Relaxed structures: BaCaSnBi

In BaCaSnBi, every Sn atom was replaced by Si, Ge or Pb. Each began in the structure of BaCaSnBi, and the atoms and the lattice relaxed within its symmetry.

BaCaSnBi (Pmmm), relaxed in MS-B86bl (VASP):
{"group": "Pmmm", "cell": {"a": 4.775, "b": 5.335, "c": 5.369}, "sites": [["Ba", "1d", 0.5, 0, 0.5], ["Bi", "1g", 0, 0.5, 0.5], ["Ca", "1f", 0.5, 0.5, 0], ["Sn", "1a", 0, 0, 0]]}

BaCaSnBi (Pmmm), relaxed in r2SCAN+SOC (our DFT code):
{"group": "Pmmm", "cell": {"a": 4.668, "b": 5.385, "c": 5.436}, "sites": [["Ba", "1d", 0.5, 0, 0.5], ["Bi", "1g", 0, 0.5, 0.5], ["Ca", "1f", 0.5, 0.5, 0], ["Sn", "1a", 0, 0, 0]]}

BaCaSnBi (Pmmm), relaxed in HSE06 (our DFT code):
{"group": "Pmmm", "cell": {"a": 4.774, "b": 5.279, "c": 5.371}, "sites": [["Ba", "1d", 0.5, 0, 0.5], ["Bi", "1g", 0, 0.5, 0.5], ["Ca", "1f", 0.5, 0.5, 0], ["Sn", "1a", 0, 0, 0]]}

BaCaSnBi (Pmmm), relaxed in rev-vdW-DF2 (CP2K):
{"group": "Pmmm", "cell": {"a": 4.767, "b": 5.402, "c": 5.419}, "sites": [["Ba", "1f", 0.5, 0.5, 0], ["Bi", "1g", 0, 0.5, 0.5], ["Ca", "1d", 0.5, 0, 0.5], ["Sn", "1a", 0, 0, 0]]}

BaCaSiBi (Pmmm), unstable to distortion according to a learned potential, relaxed in PBEsol (our DFT code):
{"group": "Pmmm", "cell": {"a": 4.582, "b": 5.006, "c": 5.161}, "sites": [["Ba", "1f", 0.5, 0.5, 0], ["Bi", "1g", 0, 0.5, 0.5], ["Ca", "1d", 0.5, 0, 0.5], ["Si", "1a", 0, 0, 0]]}

BaCaSiBi (Pmmm), unstable to distortion according to a learned potential, relaxed in r2SCAN+SOC (our DFT code):
{"group": "Pmmm", "cell": {"a": 4.544, "b": 5.172, "c": 5.341}, "sites": [["Ba", "1f", 0.5, 0.5, 0], ["Bi", "1g", 0, 0.5, 0.5], ["Ca", "1d", 0.5, 0, 0.5], ["Si", "1a", 0, 0, 0]]}

BaCaSiBi (Pmmm), unstable to distortion according to a learned potential, relaxed in HSE06 (our DFT code):
{"group": "Pmmm", "cell": {"a": 4.599, "b": 5.118, "c": 5.271}, "sites": [["Ba", "1f", 0.5, 0.5, 0], ["Bi", "1g", 0, 0.5, 0.5], ["Ca", "1d", 0.5, 0, 0.5], ["Si", "1a", 0, 0, 0]]}

BaCaGeBi (Pmmm), unstable to distortion according to a learned potential, relaxed in PBEsol (our DFT code):
{"group": "Pmmm", "cell": {"a": 4.59, "b": 5.037, "c": 5.216}, "sites": [["Ba", "1f", 0.5, 0.5, 0], ["Bi", "1g", 0, 0.5, 0.5], ["Ca", "1d", 0.5, 0, 0.5], ["Ge", "1a", 0, 0, 0]]}

BaCaGeBi (Pmmm), unstable to distortion according to a learned potential, relaxed in r2SCAN+SOC (our DFT code):
{"group": "Pmmm", "cell": {"a": 4.544, "b": 5.193, "c": 5.39}, "sites": [["Ba", "1f", 0.5, 0.5, 0], ["Bi", "1g", 0, 0.5, 0.5], ["Ca", "1d", 0.5, 0, 0.5], ["Ge", "1a", 0, 0, 0]]}

BaCaGeBi (Pmmm), unstable to distortion according to a learned potential, relaxed in HSE06 (our DFT code):
{"group": "Pmmm", "cell": {"a": 4.613, "b": 5.159, "c": 5.32}, "sites": [["Ba", "1f", 0.5, 0.5, 0], ["Bi", "1g", 0, 0.5, 0.5], ["Ca", "1d", 0.5, 0, 0.5], ["Ge", "1a", 0, 0, 0]]}

BaCaPbBi (Pmmm), unstable to distortion according to a learned potential, relaxed in PBEsol (our DFT code):
{"group": "Pmmm", "cell": {"a": 4.743, "b": 5.284, "c": 5.293}, "sites": [["Ba", "1d", 0.5, 0, 0.5], ["Bi", "1g", 0, 0.5, 0.5], ["Ca", "1f", 0.5, 0.5, 0], ["Pb", "1a", 0, 0, 0]]}

BaCaPbBi (Pmmm), unstable to distortion according to a learned potential, relaxed in MS-B86bl (VASP):
{"group": "Pmmm", "cell": {"a": 4.78, "b": 5.421, "c": 5.435}, "sites": [["Ba", "1d", 0.5, 0, 0.5], ["Bi", "1g", 0, 0.5, 0.5], ["Ca", "1f", 0.5, 0.5, 0], ["Pb", "1a", 0, 0, 0]]}

BaCaPbBi (Pmmm), unstable to distortion according to a learned potential, relaxed in r2SCAN+SOC (our DFT code):
{"group": "Pmmm", "cell": {"a": 4.55, "b": 5.545, "c": 5.556}, "sites": [["Ba", "1f", 0.5, 0.5, 0], ["Bi", "1g", 0, 0.5, 0.5], ["Ca", "1d", 0.5, 0, 0.5], ["Pb", "1a", 0, 0, 0]]}

BaCaPbBi (Pmmm), unstable to distortion according to a learned potential, relaxed in HSE06 (our DFT code):
{"group": "Pmmm", "cell": {"a": 4.795, "b": 5.35, "c": 5.422}, "sites": [["Ba", "1d", 0.5, 0, 0.5], ["Bi", "1g", 0, 0.5, 0.5], ["Ca", "1f", 0.5, 0.5, 0], ["Pb", "1a", 0, 0, 0]]}

BaCaPbBi (Pmmm), unstable to distortion according to a learned potential, relaxed in rev-vdW-DF2 (CP2K):
{"group": "Pmmm", "cell": {"a": 4.817, "b": 5.467, "c": 5.473}, "sites": [["Ba", "1f", 0.5, 0.5, 0], ["Bi", "1g", 0, 0.5, 0.5], ["Ca", "1d", 0.5, 0, 0.5], ["Pb", "1a", 0, 0, 0]]}

BaCaGeBi (Pmmm), held on the lattice of BaCaSnBi, relaxed in r2SCAN (our DFT code):
{"group": "Pmmm", "cell": {"a": 4.741, "b": 5.34, "c": 5.37}, "sites": [["Ba", "1d", 0.5, 0, 0.5], ["Bi", "1g", 0, 0.5, 0.5], ["Ca", "1f", 0.5, 0.5, 0], ["Ge", "1a", 0, 0, 0]]}

BaCaGeBi (Pmmm), held on the lattice of BaCaSnBi, relaxed in PBEsol (our DFT code):
{"group": "Pmmm", "cell": {"a": 4.725, "b": 5.214, "c": 5.243}, "sites": [["Ba", "1d", 0.5, 0, 0.5], ["Bi", "1g", 0, 0.5, 0.5], ["Ca", "1f", 0.5, 0.5, 0], ["Ge", "1a", 0, 0, 0]]}

BaCaGeBi (Pmmm), held on the lattice of BaCaSnBi, relaxed in r2SCAN+SOC (our DFT code):
{"group": "Pmmm", "cell": {"a": 4.668, "b": 5.384, "c": 5.436}, "sites": [["Ba", "1d", 0.5, 0, 0.5], ["Bi", "1g", 0, 0.5, 0.5], ["Ca", "1f", 0.5, 0.5, 0], ["Ge", "1a", 0, 0, 0]]}

BaCaGeBi (Pmmm), held on the lattice of BaCaSnBi, relaxed in HSE06 (our DFT code):
{"group": "Pmmm", "cell": {"a": 4.774, "b": 5.279, "c": 5.371}, "sites": [["Ba", "1d", 0.5, 0, 0.5], ["Bi", "1g", 0, 0.5, 0.5], ["Ca", "1f", 0.5, 0.5, 0], ["Ge", "1a", 0, 0, 0]]}
